Computed properties of Ba3HfZr2O9 (Cmmm)

This crystal was modelled from Pb3HfZr2O9 (Cmmm; itself made from PbZrO3 by substitution) by replacing Pb by Ba.

PBEsol: plane-wave DFT (GPAW), gave the structure
HSE06@PBE: hybrid DFT (GPAW), at the PBEsol geometry
SevenNet-l3i5: machine-learned potential, relaxed for itself
LDA: plane-wave DFT (VASP), at the PBEsol geometry

Computing times, on virtual CPUs of a shared server
Method | k-points | One run
PBEsol (GPAW) | 4×4×6 | 9.1 min on 8 CPUs
LDA (VASP) | 4×4×6 | not given
HSE06@PBE (GPAW) | 3×3×3 | 7.3 min on 8 CPUs
SevenNet-l3i5 | n/a | under 1 s on 1 CPU
One run is the wall time to compute the 15-atom cell from scratch, at fixed geometry with those k-points, plus any analysis of its bands, orbitals and charges, which differs between methods.

The crystal is orthorhombic (Cmmm). Its primitive cell in extended XYZ format, in Å:
15
Lattice="2.9528 -8.8584 0 2.9528 8.8584 0 0 0 4.1756" pbc="T T T"
O 0 0 2.088
O 1.474 -1.474 0
O 1.474 1.474 0
O 2.953 2.951 2.088
O 4.431 1.474 0
O 1.476 -4.429 0
O 2.953 -2.951 2.088
O 1.476 4.429 0
O 4.431 -1.474 0
Zr 2.953 2.95 0
Zr 2.953 -2.95 0
Hf 0 0 0
Ba 2.953 0 2.088
Ba 2.953 -5.906 2.088
Ba 2.953 5.906 2.088

Hf has 6 O at 2.08 to 2.09 Å; Zr has 6 O at 2.09 Å.

Property | Method and value
Band gap (eV) | PBEsol gives 3.23, HSE06@PBE gives 5.16, LDA gives 3.18
Formation energy (eV/atom) | PBEsol gives −3.391, SevenNet-l3i5 gives −3.282
Volume per atom (Å³) | PBEsol gives 14.56, SevenNet-l3i5 gives 15.22
Bulk modulus (GPa) | SevenNet-l3i5 gives 151
Harmonic-mean electron mass (m_e) | LDA gives 0.465

In PBEsol the gap is indirect; the valence edge is mainly O p; the conduction edge is mainly Zr d and Hf d. mBJ in the program VASP has no result, as it failed a test of convergence.

At 0 K, SevenNet-l3i5 finds no imaginary vibration in a supercell of 60 atoms.